Relaxed structures: Zr6C2NSe3

In Zr6C2NSe3, one Se atom in 9 (site 1 of 2) was replaced by P, Cl or I. All runs used one cell of 36 atoms, in which the atoms and the lattice relaxed.

Zr6C2NSe3 (C2/m), relaxed in r2SCAN:
{"group": "C2/m", "cell": {"a": 6.049, "b": 10.474, "c": 6.571, "beta": 107.87}, "sites": [["C", "4g", 0, 0.3336, 0], ["N", "2a", 0, 0, 0], ["Se", "2d", 0, 0.5, 0.5], ["Se", "4h", 0, 0.1677, 0.5], ["Zr", "4i", 0.2279, 0.5, 0.1854], ["Zr", "8j", 0.2286, 0.167, 0.1848]]}

Zr6C2NSe3 (C2/m), relaxed in PBEsol:
{"group": "C2/m", "cell": {"a": 5.968, "b": 10.334, "c": 6.534, "beta": 107.73}, "sites": [["C", "4g", 0, 0.3336, 0], ["N", "2a", 0, 0, 0], ["Se", "2d", 0, 0.5, 0.5], ["Se", "4h", 0, 0.1682, 0.5], ["Zr", "4i", 0.2301, 0.5, 0.1869], ["Zr", "8j", 0.2282, 0.1661, 0.1859]]}

Zr6C2NSe3 (C2/m), relaxed in HSE06:
{"group": "C2/m", "cell": {"a": 6.01, "b": 10.403, "c": 6.548, "beta": 107.81}, "sites": [["C", "4g", 0, 0.3336, 0], ["N", "2a", 0, 0, 0], ["Se", "2d", 0, 0.5, 0.5], ["Se", "4h", 0, 0.1679, 0.5], ["Zr", "4i", 0.2274, 0.5, 0.1854], ["Zr", "8j", 0.2289, 0.1672, 0.1847]]}

P substituting for Se (site 1 of 2) in Zr6C2NSe3 (C2/m), 1 in 9, relaxed in r2SCAN:
{"group": "C2/m", "cell": {"a": 12.6, "b": 10.457, "c": 10.186, "beta": 118.39}, "sites": [["C", "4h", 0, 0.3326, 0.5], ["C", "8j", 0.1669, 0.1677, 0.8343], ["N", "2c", 0, 0, 0.5], ["N", "4i", 0.167, 0.5, 0.833], ["P", "2a", 0, 0, 0], ["Se", "4g", 0, 0.3339, 0], ["Se", "4i", 0.1668, 0.5, 0.333], ["Se", "8j", 0.1677, 0.169, 0.3354], ["Zr", "4i", 0.0277, 0, 0.7541], ["Zr", "4i", 0.1376, 0.5, 0.5892], ["Zr", "4i", 0.1961, 0.5, 0.0773], ["Zr", "8j", 0.0291, 0.3329, 0.7427], ["Zr", "8j", 0.1372, 0.1649, 0.592], ["Zr", "8j", 0.1904, 0.1631, 0.0735]]}

P substituting for Se (site 1 of 2) in Zr6C2NSe3 (C2/m), 1 in 9, relaxed in PBEsol:
{"group": "C2/m", "cell": {"a": 12.536, "b": 10.324, "c": 10.082, "beta": 118.74}, "sites": [["C", "4h", 0, 0.3328, 0.5], ["C", "8j", 0.167, 0.1673, 0.8344], ["N", "2c", 0, 0, 0.5], ["N", "4i", 0.1674, 0.5, 0.8334], ["P", "2a", 0, 0, 0], ["Se", "4g", 0, 0.3333, 0], ["Se", "4i", 0.1667, 0.5, 0.3331], ["Se", "8j", 0.1676, 0.1695, 0.3354], ["Zr", "4i", 0.0267, 0, 0.7519], ["Zr", "4i", 0.139, 0.5, 0.5903], ["Zr", "4i", 0.1947, 0.5, 0.0763], ["Zr", "8j", 0.029, 0.3339, 0.7435], ["Zr", "8j", 0.1375, 0.1644, 0.5914], ["Zr", "8j", 0.1904, 0.1627, 0.0745]]}

P substituting for Se (site 1 of 2) in Zr6C2NSe3 (C2/m), 1 in 9, relaxed in HSE06:
{"group": "C2/m", "cell": {"a": 12.559, "b": 10.386, "c": 10.134, "beta": 118.5}, "sites": [["C", "4h", 0, 0.3327, 0.5], ["C", "8j", 0.1669, 0.1675, 0.8344], ["N", "2c", 0, 0, 0.5], ["N", "4i", 0.167, 0.5, 0.8329], ["P", "2a", 0, 0, 0], ["Se", "4g", 0, 0.3338, 0], ["Se", "4i", 0.1668, 0.5, 0.3329], ["Se", "8j", 0.1678, 0.1692, 0.3355], ["Zr", "4i", 0.0278, 0, 0.7542], ["Zr", "4i", 0.1375, 0.5, 0.589], ["Zr", "4i", 0.1961, 0.5, 0.0773], ["Zr", "8j", 0.0291, 0.3328, 0.7426], ["Zr", "8j", 0.1371, 0.165, 0.5921], ["Zr", "8j", 0.1907, 0.1635, 0.0736]]}

Cl substituting for Se (site 1 of 2) in Zr6C2NSe3 (C2/m), 1 in 9, relaxed in r2SCAN:
{"group": "C2/m", "cell": {"a": 12.695, "b": 10.459, "c": 10.203, "beta": 118.77}, "sites": [["C", "4h", 0, 0.3341, 0.5], ["C", "8j", 0.1663, 0.1655, 0.8332], ["Cl", "2a", 0, 0, 0], ["N", "2c", 0, 0, 0.5], ["N", "4i", 0.1668, 0.5, 0.8334], ["Se", "4g", 0, 0.3296, 0], ["Se", "4i", 0.1662, 0.5, 0.3331], ["Se", "8j", 0.1649, 0.1659, 0.3302], ["Zr", "4i", 0.0288, 0, 0.7362], ["Zr", "4i", 0.1378, 0.5, 0.5903], ["Zr", "4i", 0.1958, 0.5, 0.0755], ["Zr", "8j", 0.0289, 0.333, 0.7425], ["Zr", "8j", 0.1386, 0.1683, 0.5901], ["Zr", "8j", 0.1985, 0.1697, 0.078]]}

Cl substituting for Se (site 1 of 2) in Zr6C2NSe3 (C2/m), 1 in 9, relaxed in PBEsol:
{"group": "C2/m", "cell": {"a": 12.635, "b": 10.314, "c": 10.099, "beta": 119.1}, "sites": [["C", "4h", 0, 0.3339, 0.5], ["C", "8j", 0.1665, 0.1661, 0.8332], ["Cl", "2a", 0, 0, 0], ["N", "2c", 0, 0, 0.5], ["N", "4i", 0.1665, 0.5, 0.8331], ["Se", "4g", 0, 0.3294, 0], ["Se", "4i", 0.1662, 0.5, 0.333], ["Se", "8j", 0.165, 0.1663, 0.3303], ["Zr", "4i", 0.0278, 0, 0.7367], ["Zr", "4i", 0.139, 0.5, 0.5911], ["Zr", "4i", 0.1944, 0.5, 0.0748], ["Zr", "8j", 0.0286, 0.3338, 0.743], ["Zr", "8j", 0.1388, 0.167, 0.5893], ["Zr", "8j", 0.1979, 0.1683, 0.0782]]}

Cl substituting for Se (site 1 of 2) in Zr6C2NSe3 (C2/m), 1 in 9, relaxed in HSE06:
{"group": "C2/m", "cell": {"a": 12.663, "b": 10.387, "c": 10.152, "beta": 118.92}, "sites": [["C", "4h", 0, 0.3341, 0.5], ["C", "8j", 0.1662, 0.1656, 0.8331], ["Cl", "2a", 0, 0, 0], ["N", "2c", 0, 0, 0.5], ["N", "4i", 0.1668, 0.5, 0.8335], ["Se", "4g", 0, 0.3296, 0], ["Se", "4i", 0.1661, 0.5, 0.333], ["Se", "8j", 0.1649, 0.1659, 0.3302], ["Zr", "4i", 0.0289, 0, 0.736], ["Zr", "4i", 0.1378, 0.5, 0.5902], ["Zr", "4i", 0.1961, 0.5, 0.0757], ["Zr", "8j", 0.0289, 0.333, 0.7425], ["Zr", "8j", 0.1387, 0.1685, 0.5902], ["Zr", "8j", 0.1985, 0.1697, 0.0779]]}

I substituting for Se (site 1 of 2) in Zr6C2NSe3 (C2/m), 1 in 9, relaxed in r2SCAN:
{"group": "C2/m", "cell": {"a": 12.797, "b": 10.512, "c": 10.258, "beta": 118.92}, "sites": [["C", "4h", 0, 0.3342, 0.5], ["C", "8j", 0.165, 0.1632, 0.8314], ["I", "2a", 0, 0, 0], ["N", "2c", 0, 0, 0.5], ["N", "4i", 0.1648, 0.5, 0.8337], ["Se", "4g", 0, 0.3311, 0], ["Se", "4i", 0.1665, 0.5, 0.3337], ["Se", "8j", 0.1667, 0.1668, 0.3321], ["Zr", "4i", 0.0293, 0, 0.7318], ["Zr", "4i", 0.1372, 0.5, 0.5908], ["Zr", "4i", 0.1959, 0.5, 0.0762], ["Zr", "8j", 0.0281, 0.3326, 0.7422], ["Zr", "8j", 0.1385, 0.1692, 0.5901], ["Zr", "8j", 0.2028, 0.1721, 0.0799]]}

I substituting for Se (site 1 of 2) in Zr6C2NSe3 (C2/m), 1 in 9, relaxed in PBEsol:
{"group": "C2/m", "cell": {"a": 12.741, "b": 10.358, "c": 10.154, "beta": 119.28}, "sites": [["C", "4h", 0, 0.3339, 0.5], ["C", "8j", 0.1649, 0.164, 0.8314], ["I", "2a", 0, 0, 0], ["N", "2c", 0, 0, 0.5], ["N", "4i", 0.1642, 0.5, 0.8332], ["Se", "4g", 0, 0.3304, 0], ["Se", "4i", 0.1666, 0.5, 0.3338], ["Se", "8j", 0.1666, 0.1669, 0.3318], ["Zr", "4i", 0.0281, 0, 0.7323], ["Zr", "4i", 0.1384, 0.5, 0.5916], ["Zr", "4i", 0.1947, 0.5, 0.0757], ["Zr", "8j", 0.0275, 0.3334, 0.7425], ["Zr", "8j", 0.1387, 0.1677, 0.5894], ["Zr", "8j", 0.2024, 0.1705, 0.08]]}

I substituting for Se (site 1 of 2) in Zr6C2NSe3 (C2/m), 1 in 9, relaxed in HSE06:
{"group": "C2/m", "cell": {"a": 12.764, "b": 10.434, "c": 10.202, "beta": 119.06}, "sites": [["C", "4h", 0, 0.334, 0.5], ["C", "8j", 0.1651, 0.1635, 0.8315], ["I", "2a", 0, 0, 0], ["N", "2c", 0, 0, 0.5], ["N", "4i", 0.1647, 0.5, 0.8338], ["Se", "4g", 0, 0.3307, 0], ["Se", "4i", 0.1665, 0.5, 0.3337], ["Se", "8j", 0.1665, 0.1667, 0.3318], ["Zr", "4i", 0.0294, 0, 0.7322], ["Zr", "4i", 0.1372, 0.5, 0.5907], ["Zr", "4i", 0.1962, 0.5, 0.0766], ["Zr", "8j", 0.0281, 0.3326, 0.7422], ["Zr", "8j", 0.1387, 0.1692, 0.5903], ["Zr", "8j", 0.2026, 0.1718, 0.0797]]}
